Relaxed structures: TiW2NbSi4

A uniaxial stress strained TiW2NbSi4 along [100]. Positive strain is tensile. Indices refer to the conventional cell of the ordered crystal (Pmm2). On the hexagonal axes of the simpler crystal in which Ti and Nb aren't told apart, [100] is of the type <11-20>. The atoms and the rest of the lattice relaxed, so that the only stress is the imposed one.

TiW2NbSi4 (Pmm2), +0.8% uniaxial strain along [100], relaxed in PBE (VASP):
{"group": "Pmm2", "cell": {"a": 3.04, "b": 7.757, "c": 5.192}, "sites": [["Nb", "1d", 0.5, 0.5, 0.4681], ["Si", "2g", 0, 0.243, 0.6371], ["Si", "2h", 0.5, 0.2429, 0.1286], ["Ti", "1b", 0, 0.5, 0.9697], ["W", "1a", 0, 0, 0.969], ["W", "1c", 0.5, 0, 0.4677]]}

TiW2NbSi4 (Pmm2), +1.6% uniaxial strain along [100], relaxed in PBE (VASP):
{"group": "Pmm2", "cell": {"a": 3.064, "b": 7.728, "c": 5.186}, "sites": [["Nb", "1d", 0.5, 0.5, 0.4688], ["Si", "2g", 0, 0.2429, 0.6364], ["Si", "2h", 0.5, 0.2429, 0.1278], ["Ti", "1b", 0, 0.5, 0.9707], ["W", "1a", 0, 0, 0.9697], ["W", "1c", 0.5, 0, 0.4684]]}

TiW2NbSi4 (Pmm2), +2.4% uniaxial strain along [100], relaxed in PBE (VASP):
{"group": "Pmm2", "cell": {"a": 3.089, "b": 7.696, "c": 5.18}, "sites": [["Nb", "1d", 0.5, 0.5, 0.4696], ["Si", "2g", 0, 0.2429, 0.6357], ["Si", "2h", 0.5, 0.2428, 0.1269], ["Ti", "1b", 0, 0.5, 0.9717], ["W", "1a", 0, 0, 0.9703], ["W", "1c", 0.5, 0, 0.4691]]}

TiW2NbSi4 (Pmm2), +2.4% uniaxial strain along [100], other dimensions held, relaxed in PBE (VASP):
{"group": "Pmm2", "cell": {"a": 3.089, "b": 7.782, "c": 5.201}, "sites": [["Nb", "1d", 0.5, 0.5, 0.4691], ["Si", "2g", 0, 0.2424, 0.6359], ["Si", "2h", 0.5, 0.2421, 0.1277], ["Ti", "1b", 0, 0.5, 0.9709], ["W", "1a", 0, 0, 0.9699], ["W", "1c", 0.5, 0, 0.4689]]}
